Relaxed structures: Cu3In2AlO6

A uniaxial stress strained Cu3In2AlO6 along [001]. Positive strain is tensile. Indices refer to the conventional cell of the ordered crystal (C2/m). The atoms and the rest of the lattice relaxed, so that the only stress is the imposed one.

Cu3In2AlO6 (C2/m), relaxed in PBE (VASP):
{"group": "C2/m", "cell": {"a": 15.039, "b": 3.178, "c": 6.815, "beta": 108.58}, "sites": [["Al", "2d", 0, 0.5, 0.5], ["Cu", "2b", 0, 0.5, 0], ["Cu", "4i", 0.1552, 0, 0.3196], ["In", "4i", 0.1636, 0, 0.8212], ["O", "4i", 0.0601, 0.5, 0.7954], ["O", "4i", 0.0813, 0, 0.4911], ["O", "4i", 0.2342, 0, 0.1597]]}

Cu3In2AlO6 (C2/m), +1.5% uniaxial strain along [001], relaxed in PBE (VASP):
{"group": "C2/m", "cell": {"a": 14.881, "b": 3.17, "c": 6.917, "beta": 108.51}, "sites": [["Al", "2d", 0, 0.5, 0.5], ["Cu", "2b", 0, 0.5, 0], ["Cu", "4i", 0.1555, 0, 0.3208], ["In", "4i", 0.1635, 0, 0.8217], ["O", "4i", 0.0585, 0.5, 0.7933], ["O", "4i", 0.0828, 0, 0.4946], ["O", "4i", 0.2328, 0, 0.1567]]}

Cu3In2AlO6 (C2/m), +3% uniaxial strain along [001], relaxed in PBE (VASP):
{"group": "C2/m", "cell": {"a": 14.72, "b": 3.163, "c": 7.02, "beta": 108.44}, "sites": [["Al", "2d", 0, 0.5, 0.5], ["Cu", "2b", 0, 0.5, 0], ["Cu", "4i", 0.1558, 0, 0.3218], ["In", "4i", 0.1635, 0, 0.822], ["O", "4i", 0.0569, 0.5, 0.7914], ["O", "4i", 0.0843, 0, 0.4978], ["O", "4i", 0.2312, 0, 0.1538]]}

Cu3In2AlO6 (C2/m), +4.5% uniaxial strain along [001], relaxed in PBE (VASP):
{"group": "C2/m", "cell": {"a": 14.559, "b": 3.156, "c": 7.122, "beta": 108.38}, "sites": [["Al", "2d", 0, 0.5, 0.5], ["Cu", "2b", 0, 0.5, 0], ["Cu", "4i", 0.1561, 0, 0.3227], ["In", "4i", 0.1635, 0, 0.8223], ["O", "4i", 0.0553, 0.5, 0.7897], ["O", "4i", 0.0857, 0, 0.5008], ["O", "4i", 0.2297, 0, 0.1511]]}

Cu3In2AlO6 (C2/m), +4.5% uniaxial strain along [001], other dimensions held, relaxed in PBE (VASP):
{"group": "C2/m", "cell": {"a": 15.109, "b": 3.178, "c": 7.122, "beta": 109.35}, "sites": [["Al", "2d", 0, 0.5, 0.5], ["Cu", "2b", 0, 0.5, 0], ["Cu", "4i", 0.1546, 0, 0.32], ["In", "4i", 0.1639, 0, 0.8218], ["O", "4i", 0.0585, 0.5, 0.7935], ["O", "4i", 0.0836, 0, 0.4958], ["O", "4i", 0.2313, 0, 0.1561]]}
